Relaxed structures: CdZrO3

Biaxial strain was applied to CdZrO3 in the (10-10) plane. Positive strain is tensile. Indices refer to the conventional cell of the ordered crystal (R3c). The atoms and the rest of the lattice relaxed, so that the only stress is the imposed one.

CdZrO3 (R3c), -0.5% biaxial strain in the (10-10) plane, relaxed in PBEsol (VASP):
{"group": "Cc", "cell": {"a": 9.663, "b": 5.524, "c": 5.792, "beta": 123.85}, "sites": [["Cd", "4a", 0.1234, 0.2491, 0.1194], ["O", "4a", 0.1529, 0.3611, 0.7294], ["O", "4a", 0.3574, 0.0661, 0.2288], ["O", "4a", 0.4691, 0.4537, 0.7296], ["Zr", "4a", 0.3972, 0.2503, 0.9428]]}

CdZrO3 (R3c), +0.5% biaxial strain in the (10-10) plane, relaxed in PBEsol (VASP):
{"group": "Cc", "cell": {"a": 9.57, "b": 5.58, "c": 5.81, "beta": 123.25}, "sites": [["Cd", "4a", 0.3783, 0.2509, 0.8839], ["O", "4a", 0.0314, 0.455, 0.2703], ["O", "4a", 0.1422, 0.0652, 0.7695], ["O", "4a", 0.3465, 0.3614, 0.27], ["Zr", "4a", 0.1017, 0.2497, 0.0563]]}

CdZrO3 (R3c), +1% biaxial strain in the (10-10) plane, relaxed in PBEsol (VASP):
{"group": "Cc", "cell": {"a": 9.525, "b": 5.607, "c": 5.82, "beta": 122.97}, "sites": [["Cd", "4a", 0.3791, 0.2518, 0.8856], ["O", "4a", 0.0315, 0.4555, 0.2702], ["O", "4a", 0.1421, 0.0647, 0.7687], ["O", "4a", 0.3462, 0.3616, 0.2696], ["Zr", "4a", 0.1011, 0.2494, 0.0559]]}

CdZrO3 (R3c), +1% biaxial strain in the (10-10) plane, other dimensions held, relaxed in PBEsol (VASP):
{"group": "Cc", "cell": {"a": 9.616, "b": 5.607, "c": 5.841, "beta": 123.28}, "sites": [["Cd", "4a", 0.3788, 0.2509, 0.8854], ["O", "4a", 0.0316, 0.4547, 0.27], ["O", "4a", 0.142, 0.0645, 0.7691], ["O", "4a", 0.3461, 0.3609, 0.2695], ["Zr", "4a", 0.1015, 0.2497, 0.0561]]}
